Computed properties of Re3Mn3In2C2 (P-4m2)

Re3Mn3In2C2 was modelled from Re3Mn3In2C2 (P4mm; itself made from Mn3SnC by substitution) by rearranging the Mn and Re atoms into a pattern of space group P-4m2.

Method
The DFT code relaxed the cell in PBEsol, with the DFT code's soft PAW datasets, plane waves to 420 eV, Gaussian smearing of 0.1 eV. A copy was also relaxed with the machine-learned potential PET-OMat-S and r2SCAN.

Computing times, on virtual CPUs of a shared Intel Xeon (Granite Rapids) server
Method | k-points | One run
PBEsol | 8×8×4 | 2.5 min on 4 CPUs
r2SCAN | 8×8×4 | 3.7 min on 2 CPUs
PET-OMat-S | n/a | under 1 s on 1 CPU
One run is the wall time to compute the 10-atom cell from scratch, at fixed geometry with those k-points, plus any analysis of its bands, orbitals and charges, which differs between methods.

The formation energy's elemental references include diamond-cubic C and antiferromagnetic fcc Mn. Bulk Re3Mn3In2C2 (P-4m2 order) was computed with parallel spins. At its relaxed geometry under PBEsol, the lower of two antiparallel starts ends about 35 meV per magnetic atom lower, so the moment, gap and stability given are not the ground state's.

Properties
Property | PBEsol | PET-OMat-S | r2SCAN
Formation energy (eV/atom) | 0.190 | 0.176 | n/a
Spin moment per atom (μB) | 0.64 | n/a | 1.03
Volume per atom (Å³) | 12.98 | 13.52 | n/a
Bulk modulus (GPa) | n/a | 146 | n/a

It has no band gap in PBEsol, and the states at the Fermi level are mainly Mn d and Re d.

Stability
At 0 K, PBEsol finds no imaginary vibration at the zone centre. In PBEsol it is unstable against its elements.

Structure
{"space_group": "P-4m2 (No. 115)", "abc_angstrom": [4.03, 4.03, 7.989], "angles": [90, 90, 90], "sites": [["C", "2f", 0.5, 0.5, 0.259], ["Mn", "2g", 0.5, 0, 0.2552], ["Re", "2g", 0, 0.5, 0.2487], ["Mn", "1c", 0.5, 0.5, 0.5], ["In", "1a", 0, 0, 0], ["In", "1d", 0, 0, 0.5], ["Re", "1b", 0.5, 0.5, 0]]}